Relaxed structures: Sn4SiGe3

In Sn4SiGe3, every Sn atom was replaced by Pd or Pb. Each began in the structure of Sn4SiGe3, and the atoms and the lattice relaxed within its symmetry.

Sn4SiGe3 (P3m1), relaxed in r2SCAN (our DFT code):
{"group": "P3m1", "cell": {"a": 4.3, "c": 14.161}, "sites": [["Ge", "1a", 0, 0, 0.8308], ["Ge", "1b", "1/3", "2/3", 0.4117], ["Ge", "1c", "2/3", "1/3", 0.1598], ["Si", "1a", 0, 0, 0.6592], ["Sn", "1b", "1/3", "2/3", 0.0959], ["Sn", "1b", "1/3", "2/3", 0.5986], ["Sn", "1b", "1/3", "2/3", 0.8957], ["Sn", "1c", "2/3", "1/3", 0.3481]]}

Sn4SiGe3 (P3m1), relaxed in PBEsol (our DFT code):
{"group": "P3m1", "cell": {"a": 4.291, "c": 14.107}, "sites": [["Ge", "1a", 0, 0, 0.831], ["Ge", "1b", "1/3", "2/3", 0.4118], ["Ge", "1c", "2/3", "1/3", 0.1596], ["Si", "1a", 0, 0, 0.659], ["Sn", "1b", "1/3", "2/3", 0.0957], ["Sn", "1b", "1/3", "2/3", 0.599], ["Sn", "1b", "1/3", "2/3", 0.8957], ["Sn", "1c", "2/3", "1/3", 0.3482]]}

Sn4SiGe3 (P3m1), relaxed in r2SCAN+D3(BJ) (VASP):
{"group": "P3m1", "cell": {"a": 4.283, "c": 14.105}, "sites": [["Ge", "1a", 0, 0, 0.8311], ["Ge", "1b", "1/3", "2/3", 0.4116], ["Ge", "1c", "2/3", "1/3", 0.1598], ["Si", "1a", 0, 0, 0.6593], ["Sn", "1b", "1/3", "2/3", 0.0959], ["Sn", "1b", "1/3", "2/3", 0.5984], ["Sn", "1b", "1/3", "2/3", 0.8959], ["Sn", "1c", "2/3", "1/3", 0.348]]}

Sn4SiGe3 (P3m1), relaxed in HSE06 (our DFT code):
{"group": "P3m1", "cell": {"a": 4.299, "c": 14.142}, "sites": [["Ge", "1a", 0, 0, 0.831], ["Ge", "1b", "1/3", "2/3", 0.4117], ["Ge", "1c", "2/3", "1/3", 0.1596], ["Si", "1a", 0, 0, 0.6591], ["Sn", "1b", "1/3", "2/3", 0.0958], ["Sn", "1b", "1/3", "2/3", 0.5989], ["Sn", "1b", "1/3", "2/3", 0.8958], ["Sn", "1c", "2/3", "1/3", 0.3481]]}

Sn4SiGe3 (P3m1), relaxed in optB88-vdW (SIESTA):
{"group": "P3m1", "cell": {"a": 4.384, "c": 14.429}, "sites": [["Ge", "1a", 0, 0, 0.8309], ["Ge", "1b", "1/3", "2/3", 0.412], ["Ge", "1c", "2/3", "1/3", 0.1596], ["Si", "1a", 0, 0, 0.659], ["Sn", "1b", "1/3", "2/3", 0.0956], ["Sn", "1b", "1/3", "2/3", 0.5988], ["Sn", "1b", "1/3", "2/3", 0.8958], ["Sn", "1c", "2/3", "1/3", 0.3483]]}

Pb4SiGe3 (P3m1), relaxed in r2SCAN (our DFT code):
{"group": "P3m1", "cell": {"a": 4.446, "c": 14.649}, "sites": [["Ge", "1a", 0, 0, 0.8262], ["Ge", "1b", "1/3", "2/3", 0.4134], ["Ge", "1c", "2/3", "1/3", 0.1608], ["Pb", "1b", "1/3", "2/3", 0.097], ["Pb", "1b", "1/3", "2/3", 0.5995], ["Pb", "1b", "1/3", "2/3", 0.8926], ["Pb", "1c", "2/3", "1/3", 0.3496], ["Si", "1a", 0, 0, 0.6608]]}

Pb4SiGe3 (P3m1), relaxed in PBEsol (our DFT code):
{"group": "P3m1", "cell": {"a": 4.427, "c": 14.609}, "sites": [["Ge", "1a", 0, 0, 0.8262], ["Ge", "1b", "1/3", "2/3", 0.4136], ["Ge", "1c", "2/3", "1/3", 0.1608], ["Pb", "1b", "1/3", "2/3", 0.0968], ["Pb", "1b", "1/3", "2/3", 0.5995], ["Pb", "1b", "1/3", "2/3", 0.893], ["Pb", "1c", "2/3", "1/3", 0.3495], ["Si", "1a", 0, 0, 0.6607]]}

Pb4SiGe3 (P3m1), relaxed in r2SCAN+D3(BJ) (VASP):
{"group": "P3m1", "cell": {"a": 4.436, "c": 14.601}, "sites": [["Ge", "1a", 0, 0, 0.8268], ["Ge", "1b", "1/3", "2/3", 0.4131], ["Ge", "1c", "2/3", "1/3", 0.1604], ["Pb", "1b", "1/3", "2/3", 0.0965], ["Pb", "1b", "1/3", "2/3", 0.5992], ["Pb", "1b", "1/3", "2/3", 0.8933], ["Pb", "1c", "2/3", "1/3", 0.3493], ["Si", "1a", 0, 0, 0.6614]]}

Pb4SiGe3 (P3m1), relaxed in HSE06 (our DFT code):
{"group": "P3m1", "cell": {"a": 4.443, "c": 14.568}, "sites": [["Ge", "1a", 0, 0, 0.8273], ["Ge", "1b", "1/3", "2/3", 0.4129], ["Ge", "1c", "2/3", "1/3", 0.1603], ["Pb", "1b", "1/3", "2/3", 0.097], ["Pb", "1b", "1/3", "2/3", 0.6], ["Pb", "1b", "1/3", "2/3", 0.8926], ["Pb", "1c", "2/3", "1/3", 0.3496], ["Si", "1a", 0, 0, 0.6602]]}

Pb4SiGe3 (P3m1), relaxed in optB88-vdW (SIESTA):
{"group": "P3m1", "cell": {"a": 4.536, "c": 14.99}, "sites": [["Ge", "1a", 0, 0, 0.8258], ["Ge", "1b", "1/3", "2/3", 0.414], ["Ge", "1c", "2/3", "1/3", 0.1607], ["Pb", "1b", "1/3", "2/3", 0.0964], ["Pb", "1b", "1/3", "2/3", 0.5995], ["Pb", "1b", "1/3", "2/3", 0.893], ["Pb", "1c", "2/3", "1/3", 0.3496], ["Si", "1a", 0, 0, 0.6611]]}

Pb4SiGe3 (P3m1), held on the lattice of Sn4SiGe3, relaxed in r2SCAN (our DFT code):
{"group": "P3m1", "cell": {"a": 4.3, "c": 14.162}, "sites": [["Ge", "1a", 0, 0, 0.8271], ["Ge", "1b", "1/3", "2/3", 0.4131], ["Ge", "1c", "2/3", "1/3", 0.1607], ["Pb", "1b", "1/3", "2/3", 0.0967], ["Pb", "1b", "1/3", "2/3", 0.5996], ["Pb", "1b", "1/3", "2/3", 0.8936], ["Pb", "1c", "2/3", "1/3", 0.349], ["Si", "1a", 0, 0, 0.6602]]}

Pb4SiGe3 (P3m1), held on the lattice of Sn4SiGe3, relaxed in PBEsol (our DFT code):
{"group": "P3m1", "cell": {"a": 4.291, "c": 14.107}, "sites": [["Ge", "1a", 0, 0, 0.8271], ["Ge", "1b", "1/3", "2/3", 0.4132], ["Ge", "1c", "2/3", "1/3", 0.1607], ["Pb", "1b", "1/3", "2/3", 0.0966], ["Pb", "1b", "1/3", "2/3", 0.5997], ["Pb", "1b", "1/3", "2/3", 0.8936], ["Pb", "1c", "2/3", "1/3", 0.3491], ["Si", "1a", 0, 0, 0.6599]]}

Pb4SiGe3 (P3m1), held on the lattice of Sn4SiGe3, relaxed in HSE06 (our DFT code):
{"group": "P3m1", "cell": {"a": 4.299, "c": 14.142}, "sites": [["Ge", "1a", 0, 0, 0.8278], ["Ge", "1b", "1/3", "2/3", 0.4129], ["Ge", "1c", "2/3", "1/3", 0.1604], ["Pb", "1b", "1/3", "2/3", 0.0965], ["Pb", "1b", "1/3", "2/3", 0.5999], ["Pb", "1b", "1/3", "2/3", 0.8936], ["Pb", "1c", "2/3", "1/3", 0.349], ["Si", "1a", 0, 0, 0.6599]]}

Pb4SiGe3 (P3m1), held on the lattice of Sn4SiGe3, relaxed in optB88-vdW (SIESTA):
{"group": "P3m1", "cell": {"a": 4.384, "c": 14.429}, "sites": [["Ge", "1a", 0, 0, 0.8269], ["Ge", "1b", "1/3", "2/3", 0.4134], ["Ge", "1c", "2/3", "1/3", 0.1606], ["Pb", "1b", "1/3", "2/3", 0.0965], ["Pb", "1b", "1/3", "2/3", 0.5996], ["Pb", "1b", "1/3", "2/3", 0.8938], ["Pb", "1c", "2/3", "1/3", 0.3492], ["Si", "1a", 0, 0, 0.6601]]}
